Trigonal Cs2AgMn3F12 from first principles

The starting structure is that of Cs2LiCr3F12 (R-3m), with Cr replaced by Mn, and Li replaced by Ag.

Method
VASP relaxed the atoms and the lattice in PBE+U, with PBE PAW potentials (F, Mn_pv, Ag, Cs_sv), a 520 eV cutoff, Gaussian smearing of 0.05 eV, U = 3.9 eV on Mn d and 4×4×4 k-points along the computed cell's own vectors. r2SCAN was run once at that geometry, with no U, from the same starting spins. The spins are collinear and spin–orbit coupling is left out, so no moment has an orbital part. An atom's moment is the part within a sphere round it, so the atoms' moments needn't add up to the cell's. In a test, such moments on V to Ni lay typically 0.2 to 0.4 μB from measured ordered moments. In a test, a search of spin orders like the one below ended with antiparallel spins for three in four known antiferromagnets, and with parallel ones for seven in eight ferromagnets.

Computing times, on virtual CPUs of a shared server
Method | k-points | Work | Runs | Total CPU time
PBE+U (VASP) | 4×4×4 | 1 cell of 18 atoms, relaxed | 4 | 1.9 h
r2SCAN (VASP) | 4×4×4 | 1 cell of 18 atoms, fixed geometry | 1 | 60 min
A total includes any relaxation, mostly from another method's geometry, and further runs for band edges, spin states, other properties or references, whose cells and meshes can differ.

A machine-learned potential finds that the relaxed structure, once disturbed, distorts and gains about 8 meV per atom or more. The PBE+U formation energy is against the pure elements, each relaxed by the same method but with no U on Mn. It includes the fitted corrections of Wang et al. (2021) that the Materials Project uses: −0.462 eV for each F and −1.668 eV for each Mn. In a test on known compounds, such values lay typically 0.05 eV per atom from measured enthalpies, and over 0.18 in one case of ten. It doesn't show whether the crystal is stable against other compounds.

Structure
The crystal is trigonal, R-3m (No. 166, hexagonal axes), with a = 7.733 Å, c = 18.205 Å. These and the sites are of the conventional cell, and the computed one has 18 atoms.

Element | Site | Position | Spin moment in PBE+U (μB) | Spin moment in r2SCAN (μB)
F | 18h | 0.1287, 0.2574, 0.1684 | 0.04 | 0.05
F | 18h | 0.3273, 0.1637, 0.0647 | −0.02 | 0.00
Mn | 9d | 0, 1/2, 1/2 | 3.87 | 3.79
Ag | 3a | 0, 0, 0 | −0.03 | −0.02
Cs | 6c | 0, 0, 0.3843 | 0.00 | 0.00

Results
Net spin moment of the 18-atom cell: PBE+U gives 12.00 μB, r2SCAN gives 11.99 μB
Formation energy: PBE+U gives −2.745 eV/atom
Volume: PBE+U gives 17.46 Å³ per atom

In PBE+U the state given has parallel spins, and a gap at the computed k-points. Its spins started with sizes of 5 μB on Mn. The crystal was first relaxed from a start with parallel spins, and one other pattern of signs was then tried at that geometry. The first state is the one given. The other had antiparallel spins that don't cancel, with a net moment of 4.00 μB for this cell, and lay within 1 meV per atom of Mn of it, above or below. So small a difference leaves the true order open. The relaxation kept the symmetry of the atoms and their starting spins. Any distortions of under 0.02 Å were then averaged out.